Crystal record: Ca3NiO4 (R-3c)

Ca3NiO4 was derived from Ba3NiO4 (R-3c) by replacing Ba by Ca.

How was it computed?
Structure relaxed by r2SCAN in the program VASP. Also run on that structure: the hybrid HSE06 (VASP). Relaxed separately: PBEsol (VASP) and the machine-learned potential MACE-MPA-0.

Computing times, on virtual CPUs of a shared Intel Xeon server
Method | k-points | One run
r2SCAN (VASP) | 4×4×4 | not given
PBEsol (VASP) | 4×4×4 | not given
HSE06 (VASP) | 2×2×2 | not given
HSE06+BSE (VASP) | 4×4×4 | not given
MACE-MPA-0 | n/a | under 1 s on 1 CPU
PBEsol+DMFT (w2dynamics) | 6×6×6 | 16 min on 8 CPUs
One run is the wall time to compute the 16-atom cell from scratch, at fixed geometry with those k-points, plus any analysis of its bands, orbitals and charges, which differs between methods. The time of a method with +BSE in its name includes its semilocal bands and screening, but not the run whose gap it borrows. DMFT's k-points and times are for primitive cells, which can have fewer atoms, and one run covers its bands and all the iterations of its loop.

Bulk Ca3NiO4 was computed with parallel spins. At its relaxed geometry under PBEsol, one antiparallel start ends within 15 meV per magnetic atom, so the true order is left open.

Where are the atoms?
Trigonal, R-3c (No. 167, hexagonal axes), with a = 7.110 Å, c = 14.364 Å
O 6b (0, 0, 0), 18e (0, 0.7465, 1/4)
Ni 6a (0, 0, 1/4)
Ca 18e (0, 0.4149, 1/4)

Ca has 7 O at 2.36 to 2.58 Å; Ni has 3 O at 1.80 Å.

What does the calculation predict?
Property | Method and value
Band gap (eV) | r2SCAN gives 1.12, HSE06 gives 3.46, PBEsol gives 0.53
Formation energy (eV/atom) | r2SCAN gives −2.560, PBEsol gives −2.373
Spin moment per atom (μB) | r2SCAN gives 0.25, HSE06 gives 0.25, PBEsol gives 0.25
Volume per atom (Å³) | r2SCAN gives 13.10, PBEsol gives 12.81, MACE-MPA-0 gives 13.40
Bulk modulus (GPa) | MACE-MPA-0 gives 95
Harmonic-mean electron mass (m_e) | PBEsol gives 2.600
Harmonic-mean hole mass (m_e) | PBEsol gives 3.49

In r2SCAN the valence edge is mainly Ni d and O p; the conduction edge is mainly Ni d and O p. Dynamical mean-field theory (PBEsol+DMFT in w2dynamics; U = 8.9 eV and J = 0.93 eV on Ni d; a static U of 8 eV on O p) describes the paramagnet at 600 K. Such results depend on U and J, and a gap is typically 0.6 eV off. The paramagnet is an insulator, whose states are 46% Ni d just below the gap and 69% just above. It has a gap of about 3.3 eV and unscreened d moments of up to 1.9 μB. Excitons were added by the Bethe-Salpeter equation (HSE06+BSE, in VASP), on r2SCAN bands moved rigidly to the gap of HSE06. In tests, such excitons' binding energies lay 10 to 90% above those of published calculations. The ions are held still. In a polar crystal their screening weakens the real binding, at times severalfold if it is well under 1 eV. In a magnet the binding energy is rough, and excitons that flip a spin are left out. In HSE06+BSE, the lowest direct exciton's binding energy is 2.81 eV. The binding energy counts from the smallest direct gap, and that exciton is dark or weak.

What is known of its stability?
At 0 K, MACE-MPA-0 finds no imaginary vibration at the zone centre.